Relaxed structures: Sc2ZnO4

The amount of S in Sc2ZnO4 was varied, by putting it in place of one O atom in cells of 56 and 14 atoms. In each cell the atoms and the lattice relaxed.

Sc2ZnO4 (Fd-3m), relaxed in HSE06:
{"group": "Fd-3m", "origin": 2, "cell": {"a": 8.734}, "sites": [["O", "32e", 0.0093, 0.0093, 0.7407], ["Sc", "16d", 0, 0, 0.5], ["Zn", "8a", 0.125, 0.125, 0.125]]}

Sc2ZnO4 (Fd-3m), relaxed in r2SCAN+D3(BJ):
{"group": "Fd-3m", "origin": 2, "cell": {"a": 8.699}, "sites": [["O", "32e", 0.0086, 0.0086, 0.7414], ["Sc", "16d", 0, 0, 0.5], ["Zn", "8a", 0.125, 0.125, 0.125]]}

S substituting for O in Sc2ZnO4 (Fd-3m), 3.12% S, relaxed in HSE06:
{"group": "R3m", "cell": {"a": 12.42, "c": 15.241}, "sites": [["O", "3a", 0, 0, 0.6341], ["O", "9b", 0.0774, 0.1547, 0.7866], ["O", "9b", 0.0913, 0.1826, 0.3013], ["O", "9b", 0.1539, 0.0769, 0.958], ["O", "9b", 0.1678, 0.3357, 0.4497], ["O", "9b", 0.1699, 0.3399, 0.9654], ["O", "9b", 0.1797, 0.0898, 0.4566], ["O", "18c", 0.0137, 0.2581, 0.1195], ["O", "18c", 0.0894, 0.4093, 0.2941], ["S", "3a", 0, 0, 0.1354], ["Sc", "3a", 0, 0, 0.8708], ["Sc", "9b", 0.0049, 0.5025, 0.8747], ["Sc", "9b", 0.0873, 0.1747, 0.0316], ["Sc", "9b", 0.1668, 0.0834, 0.7066], ["Sc", "18c", 0.0015, 0.2512, 0.3774], ["Zn", "3a", 0, 0, 0.2814], ["Zn", "3a", 0, 0, 0.5019], ["Zn", "9b", 0.0021, 0.5011, 0.2494], ["Zn", "9b", 0.1691, 0.3382, 0.8302]]}

S substituting for O in Sc2ZnO4 (Fd-3m), 3.12% S, relaxed in PBEsol:
{"group": "R3m", "cell": {"a": 12.359, "c": 15.164}, "sites": [["O", "3a", 0, 0, 0.6334], ["O", "9b", 0.0778, 0.1555, 0.7866], ["O", "9b", 0.091, 0.182, 0.3012], ["O", "9b", 0.1545, 0.0773, 0.9576], ["O", "9b", 0.168, 0.3359, 0.4503], ["O", "9b", 0.1702, 0.3404, 0.965], ["O", "9b", 0.1793, 0.0897, 0.4571], ["O", "18c", 0.0128, 0.2572, 0.1198], ["O", "18c", 0.0889, 0.4094, 0.2939], ["S", "3a", 0, 0, 0.1358], ["Sc", "3a", 0, 0, 0.8704], ["Sc", "9b", 0.0057, 0.5028, 0.8748], ["Sc", "9b", 0.0872, 0.1743, 0.0313], ["Sc", "9b", 0.1668, 0.0834, 0.7063], ["Sc", "18c", 0.0014, 0.2513, 0.3776], ["Zn", "3a", 0, 0, 0.2816], ["Zn", "3a", 0, 0, 0.5013], ["Zn", "9b", 0.0023, 0.5012, 0.2496], ["Zn", "9b", 0.1689, 0.3378, 0.8303]]}

S substituting for O in Sc2ZnO4 (Fd-3m), 3.12% S, relaxed in r2SCAN:
{"group": "R3m", "cell": {"a": 12.41, "c": 15.224}, "sites": [["O", "3a", 0, 0, 0.6335], ["O", "9b", 0.0778, 0.1555, 0.7867], ["O", "9b", 0.091, 0.1819, 0.3012], ["O", "9b", 0.1546, 0.0773, 0.9577], ["O", "9b", 0.1679, 0.3358, 0.4503], ["O", "9b", 0.1701, 0.3401, 0.9649], ["O", "9b", 0.179, 0.0895, 0.4569], ["O", "18c", 0.0129, 0.2576, 0.1198], ["O", "18c", 0.089, 0.4096, 0.2939], ["S", "3a", 0, 0, 0.136], ["Sc", "3a", 0, 0, 0.8706], ["Sc", "9b", 0.0052, 0.5026, 0.8747], ["Sc", "9b", 0.0872, 0.1745, 0.0315], ["Sc", "9b", 0.1668, 0.0834, 0.7064], ["Sc", "18c", 0.0015, 0.2513, 0.3775], ["Zn", "3a", 0, 0, 0.2817], ["Zn", "3a", 0, 0, 0.5016], ["Zn", "9b", 0.0022, 0.5011, 0.2495], ["Zn", "9b", 0.1689, 0.3378, 0.8303]]}

S substituting for O in Sc2ZnO4 (Fd-3m), 3.12% S, relaxed in r2SCAN+D3(BJ):
{"group": "R3m", "cell": {"a": 12.369, "c": 15.173}, "sites": [["O", "3a", 0, 0, 0.6333], ["O", "9b", 0.0779, 0.1558, 0.7868], ["O", "9b", 0.0909, 0.1818, 0.3011], ["O", "9b", 0.1549, 0.0774, 0.9576], ["O", "9b", 0.1679, 0.3359, 0.4504], ["O", "9b", 0.1701, 0.3403, 0.9647], ["O", "9b", 0.1788, 0.0894, 0.457], ["O", "18c", 0.0126, 0.2574, 0.1198], ["O", "18c", 0.0889, 0.4097, 0.2938], ["S", "3a", 0, 0, 0.1362], ["Sc", "3a", 0, 0, 0.8706], ["Sc", "9b", 0.0054, 0.5027, 0.8747], ["Sc", "9b", 0.0872, 0.1744, 0.0315], ["Sc", "9b", 0.1668, 0.0834, 0.7064], ["Sc", "18c", 0.0014, 0.2513, 0.3775], ["Zn", "3a", 0, 0, 0.2821], ["Zn", "3a", 0, 0, 0.5015], ["Zn", "9b", 0.0023, 0.5011, 0.2495], ["Zn", "9b", 0.1688, 0.3377, 0.8303]]}

S substituting for O in Sc2ZnO4 (Fd-3m), 12.5% S, relaxed in HSE06:
14
Lattice="-4.489 -0.0315 -4.489 4.4574 0 -4.4574 -4.489 -4.489 -0.0315" pbc="T T T"
Sc -3.344 -3.344 -7.802
Sc -1.108 -1.108 -7.728
O -3.24 -3.24 -5.674
Sc -1.108 -3.271 -5.565
O -1.165 -1.165 -5.622
Sc -3.271 -1.108 -5.565
Zn -4.447 -4.447 -4.447
O -1.033 -3.498 -3.498
O -3.498 -1.033 -3.498
O -5.674 -3.24 -3.24
O 1.249 -1.185 -3.209
Zn -2.512 -2.512 -2.512
S -1.232 -1.232 -1.232
O -3.498 -3.498 -1.033

S substituting for O in Sc2ZnO4 (Fd-3m), 12.5% S, relaxed in PBEsol:
14
Lattice="-4.4634 -0.0304 -4.4634 4.4329 0 -4.4329 -4.4634 -4.4634 -0.0304" pbc="T T T"
Sc -3.324 -3.324 -7.757
Sc -1.099 -1.099 -7.684
O -3.23 -3.23 -5.639
O -1.152 -1.152 -5.585
Sc -1.099 -3.251 -5.532
Sc -3.251 -1.099 -5.532
Zn -4.417 -4.417 -4.417
O -1.027 -3.473 -3.473
O -3.473 -1.027 -3.473
O -5.639 -3.23 -3.23
O 1.234 -1.176 -3.199
Zn -2.502 -2.502 -2.502
S -1.229 -1.229 -1.229
O -3.473 -3.473 -1.027

S substituting for O in Sc2ZnO4 (Fd-3m), 12.5% S, relaxed in r2SCAN:
14
Lattice="-4.4834 -0.0289 -4.4834 4.4545 0 -4.4545 -4.4834 -4.4834 -0.0289" pbc="T T T"
Sc -3.338 -3.338 -7.793
Sc -1.104 -1.104 -7.72
O -3.241 -3.241 -5.663
Sc -1.104 -3.266 -5.558
O -1.155 -1.155 -5.61
Sc -3.266 -1.104 -5.558
Zn -4.438 -4.438 -4.438
O -1.033 -3.488 -3.488
O -3.488 -1.033 -3.488
O -5.663 -3.241 -3.241
O 1.243 -1.179 -3.212
Zn -2.512 -2.512 -2.512
S -1.235 -1.235 -1.235
O -3.488 -3.488 -1.033

S substituting for O in Sc2ZnO4 (Fd-3m), 12.5% S, relaxed in r2SCAN+D3(BJ):
14
Lattice="-4.4669 -0.0283 -4.4669 4.4386 0 -4.4386 -4.4669 -4.4669 -0.0283" pbc="T T T"
Sc -3.326 -3.326 -7.764
Sc -1.099 -1.099 -7.692
O -3.23 -3.23 -5.639
O -1.148 -1.148 -5.587
Sc -1.099 -3.254 -5.538
Sc -3.254 -1.099 -5.538
Zn -4.421 -4.421 -4.421
O -1.028 -3.473 -3.473
O -3.473 -1.028 -3.473
O -5.639 -3.23 -3.23
O 1.237 -1.172 -3.202
Zn -2.507 -2.507 -2.507
S -1.232 -1.232 -1.232
O -3.473 -3.473 -1.028
